Relaxed structures: WMoGe2Si2

In WMoGe2Si2, every Mo atom was replaced by V or Ta. Each began in the structure of WMoGe2Si2, and the atoms and the lattice relaxed within its symmetry.

WMoGe2Si2 (Amm2), relaxed in LDA (GPAW):
{"group": "Amm2", "cell": {"a": 4.569, "b": 4.573, "c": 7.954}, "sites": [["Ge", "2a", 0, 0, 0.3359], ["Ge", "2b", 0.5, 0, 0.1637], ["Mo", "2a", 0, 0, 0.9959], ["Si", "2a", 0, 0, 0.6641], ["Si", "2b", 0.5, 0, 0.8363], ["W", "2b", 0.5, 0, 0.5041]]}

WMoGe2Si2 (Amm2), relaxed in r2SCAN+SOC (our DFT code):
{"group": "Amm2", "cell": {"a": 4.617, "b": 4.62, "c": 7.991}, "sites": [["Ge", "2a", 0, 0, 0.3362], ["Ge", "2b", 0.5, 0, 0.1635], ["Mo", "2a", 0, 0, 0.9959], ["Si", "2a", 0, 0, 0.6636], ["Si", "2b", 0.5, 0, 0.8367], ["W", "2b", 0.5, 0, 0.5041]]}

WMoGe2Si2 (Amm2), relaxed in OFR2 (VASP):
{"group": "Amm2", "cell": {"a": 4.607, "b": 4.609, "c": 7.987}, "sites": [["Ge", "2a", 0, 0, 0.3362], ["Ge", "2b", 0.5, 0, 0.1635], ["Mo", "2a", 0, 0, 0.9959], ["Si", "2a", 0, 0, 0.6637], ["Si", "2b", 0.5, 0, 0.8367], ["W", "2b", 0.5, 0, 0.5041]]}

WVGe2Si2 (Amm2), relaxed in r2SCAN (our DFT code):
{"group": "Amm2", "cell": {"a": 4.573, "b": 4.58, "c": 7.965}, "sites": [["Ge", "2a", 0, 0, 0.3352], ["Ge", "2b", 0.5, 0, 0.1611], ["Si", "2a", 0, 0, 0.6662], ["Si", "2b", 0.5, 0, 0.8375], ["V", "2a", 0, 0, 0.9969], ["W", "2b", 0.5, 0, 0.503]]}

WVGe2Si2 (Amm2), relaxed in PBEsol (our DFT code):
{"group": "Amm2", "cell": {"a": 4.554, "b": 4.561, "c": 7.968}, "sites": [["Ge", "2a", 0, 0, 0.335], ["Ge", "2b", 0.5, 0, 0.1613], ["Si", "2a", 0, 0, 0.6664], ["Si", "2b", 0.5, 0, 0.8374], ["V", "2a", 0, 0, 0.9969], ["W", "2b", 0.5, 0, 0.503]]}

WTaGe2Si2 (Amm2), relaxed in r2SCAN (our DFT code):
{"group": "Amm2", "cell": {"a": 4.663, "b": 4.668, "c": 8.124}, "sites": [["Ge", "2a", 0, 0, 0.3351], ["Ge", "2b", 0.5, 0, 0.1642], ["Si", "2a", 0, 0, 0.6643], ["Si", "2b", 0.5, 0, 0.8356], ["Ta", "2a", 0, 0, 0.9974], ["W", "2b", 0.5, 0, 0.5034]]}

WTaGe2Si2 (Amm2), relaxed in LDA (GPAW):
{"group": "Amm2", "cell": {"a": 4.615, "b": 4.62, "c": 8.081}, "sites": [["Ge", "2a", 0, 0, 0.3349], ["Ge", "2b", 0.5, 0, 0.1644], ["Si", "2a", 0, 0, 0.6647], ["Si", "2b", 0.5, 0, 0.8354], ["Ta", "2a", 0, 0, 0.9975], ["W", "2b", 0.5, 0, 0.5032]]}

WTaGe2Si2 (Amm2), relaxed in r2SCAN+SOC (our DFT code):
{"group": "Amm2", "cell": {"a": 4.663, "b": 4.669, "c": 8.122}, "sites": [["Ge", "2a", 0, 0, 0.3351], ["Ge", "2b", 0.5, 0, 0.1642], ["Si", "2a", 0, 0, 0.6644], ["Si", "2b", 0.5, 0, 0.8356], ["Ta", "2a", 0, 0, 0.9974], ["W", "2b", 0.5, 0, 0.5034]]}

WTaGe2Si2 (Amm2), relaxed in OFR2 (VASP):
{"group": "Amm2", "cell": {"a": 4.652, "b": 4.658, "c": 8.117}, "sites": [["Ge", "2a", 0, 0, 0.3351], ["Ge", "2b", 0.5, 0, 0.1643], ["Si", "2a", 0, 0, 0.6643], ["Si", "2b", 0.5, 0, 0.8356], ["Ta", "2a", 0, 0, 0.9974], ["W", "2b", 0.5, 0, 0.5034]]}
